Relaxed structures: ZrCrP

In ZrCrP, every P atom was replaced by As or Sb. Each began in the structure of ZrCrP, and the atoms and the lattice relaxed within its symmetry.

ZrCrP (Pnma), spin-polarized, relaxed in r2SCAN:
{"group": "Pnma", "cell": {"a": 6.447, "b": 3.739, "c": 7.657}, "sites": [["Cr", "4c", 0.137, 0.25, 0.4429], ["P", "4c", 0.2327, 0.75, 0.6335], ["Zr", "4c", 0.0276, 0.25, 0.8264]]}

ZrCrP (Pnma), spin-polarized, relaxed in PBEsol:
{"group": "Pnma", "cell": {"a": 6.337, "b": 3.652, "c": 7.484}, "sites": [["Cr", "4c", 0.1296, 0.25, 0.0521], ["P", "4c", 0.2337, 0.75, 0.8642], ["Zr", "4c", 0.0328, 0.25, 0.6731]]}

ZrCrP (Pnma), spin-polarized, relaxed in r2SCAN+rVV10:
{"group": "Pnma", "cell": {"a": 6.429, "b": 3.73, "c": 7.632}, "sites": [["Cr", "4c", 0.1371, 0.25, 0.4429], ["P", "4c", 0.2326, 0.75, 0.6333], ["Zr", "4c", 0.0277, 0.25, 0.8264]]}

ZrCrP (Pnma), spin-polarized, relaxed in HSE06:
{"group": "Pnma", "cell": {"a": 6.462, "b": 3.747, "c": 7.725}, "sites": [["Cr", "4c", 0.1366, 0.25, 0.0574], ["P", "4c", 0.2365, 0.75, 0.8644], ["Zr", "4c", 0.0281, 0.25, 0.6723]]}

ZrCrP (Pnma), spin-polarized, relaxed in HISS:
{"group": "Pnma", "cell": {"a": 6.481, "b": 3.745, "c": 7.78}, "sites": [["Cr", "4c", 0.136, 0.25, 0.0577], ["P", "4c", 0.2383, 0.75, 0.8631], ["Zr", "4c", 0.0289, 0.25, 0.6711]]}

ZrCrAs (Pnma), spin-polarized, relaxed in PBEsol:
{"group": "Pnma", "cell": {"a": 6.503, "b": 3.79, "c": 7.682}, "sites": [["As", "4c", 0.2384, 0.75, 0.636], ["Cr", "4c", 0.1289, 0.25, 0.4481], ["Zr", "4c", 0.0334, 0.25, 0.8254]]}

ZrCrAs (Pnma), spin-polarized, relaxed in r2SCAN+rVV10:
{"group": "Pnma", "cell": {"a": 6.603, "b": 3.851, "c": 7.869}, "sites": [["As", "4c", 0.2363, 0.75, 0.6346], ["Cr", "4c", 0.1364, 0.25, 0.443], ["Zr", "4c", 0.0295, 0.25, 0.8269]]}

ZrCrAs (Pnma), spin-polarized, relaxed in HSE06:
{"group": "Pnma", "cell": {"a": 6.646, "b": 3.861, "c": 7.97}, "sites": [["As", "4c", 0.2392, 0.75, 0.6365], ["Cr", "4c", 0.1358, 0.25, 0.4426], ["Zr", "4c", 0.0303, 0.25, 0.8289]]}

ZrCrAs (Pnma), spin-polarized, relaxed in HISS:
{"group": "Pnma", "cell": {"a": 6.662, "b": 3.856, "c": 8.022}, "sites": [["As", "4c", 0.2403, 0.75, 0.6378], ["Cr", "4c", 0.1356, 0.25, 0.4423], ["Zr", "4c", 0.0312, 0.25, 0.8302]]}

ZrCrSb (Pnma), spin-polarized, relaxed in r2SCAN:
{"group": "Pnma", "cell": {"a": 6.96, "b": 4.147, "c": 8.294}, "sites": [["Cr", "4c", 0.1399, 0.25, 0.4414], ["Sb", "4c", 0.2381, 0.75, 0.6317], ["Zr", "4c", 0.0301, 0.25, 0.8256]]}

ZrCrSb (Pnma), spin-polarized, relaxed in r2SCAN+rVV10:
{"group": "Pnma", "cell": {"a": 6.932, "b": 4.135, "c": 8.257}, "sites": [["Cr", "4c", 0.14, 0.25, 0.4415], ["Sb", "4c", 0.2381, 0.75, 0.6314], ["Zr", "4c", 0.0301, 0.25, 0.8251]]}

ZrCrSb (Pnma), spin-polarized, relaxed in HSE06:
{"group": "Pnma", "cell": {"a": 6.989, "b": 4.128, "c": 8.367}, "sites": [["Cr", "4c", 0.1378, 0.25, 0.4422], ["Sb", "4c", 0.2404, 0.75, 0.6349], ["Zr", "4c", 0.032, 0.25, 0.8293]]}

ZrCrSb (Pnma), spin-polarized, relaxed in HISS:
{"group": "Pnma", "cell": {"a": 7.011, "b": 4.122, "c": 8.41}, "sites": [["Cr", "4c", 0.1372, 0.25, 0.0579], ["Sb", "4c", 0.2409, 0.75, 0.8636], ["Zr", "4c", 0.0327, 0.25, 0.6685]]}

ZrCrAs (Pnma), held on the lattice of ZrCrP, spin-polarized, relaxed in r2SCAN:
{"group": "Pnma", "cell": {"a": 6.447, "b": 3.739, "c": 7.657}, "sites": [["As", "4c", 0.2365, 0.75, 0.6338], ["Cr", "4c", 0.1362, 0.25, 0.443], ["Zr", "4c", 0.0306, 0.25, 0.8263]]}

ZrCrAs (Pnma), held on the lattice of ZrCrP, spin-polarized, relaxed in PBEsol:
{"group": "Pnma", "cell": {"a": 6.337, "b": 3.652, "c": 7.484}, "sites": [["As", "4c", 0.2409, 0.75, 0.6383], ["Cr", "4c", 0.1256, 0.25, 0.4499], ["Zr", "4c", 0.0373, 0.25, 0.8274]]}

ZrCrAs (Pnma), held on the lattice of ZrCrP, spin-polarized, relaxed in r2SCAN+rVV10:
{"group": "Pnma", "cell": {"a": 6.428, "b": 3.731, "c": 7.631}, "sites": [["As", "4c", 0.2365, 0.75, 0.6337], ["Cr", "4c", 0.1362, 0.25, 0.443], ["Zr", "4c", 0.0307, 0.25, 0.8262]]}

ZrCrAs (Pnma), held on the lattice of ZrCrP, spin-polarized, relaxed in HSE06:
{"group": "Pnma", "cell": {"a": 6.463, "b": 3.747, "c": 7.726}, "sites": [["As", "4c", 0.2387, 0.75, 0.8648], ["Cr", "4c", 0.1364, 0.25, 0.0576], ["Zr", "4c", 0.0307, 0.25, 0.6723]]}

ZrCrAs (Pnma), held on the lattice of ZrCrP, spin-polarized, relaxed in HISS:
{"group": "Pnma", "cell": {"a": 6.48, "b": 3.745, "c": 7.781}, "sites": [["As", "4c", 0.2396, 0.75, 0.8636], ["Cr", "4c", 0.1361, 0.25, 0.0579], ["Zr", "4c", 0.0314, 0.25, 0.671]]}
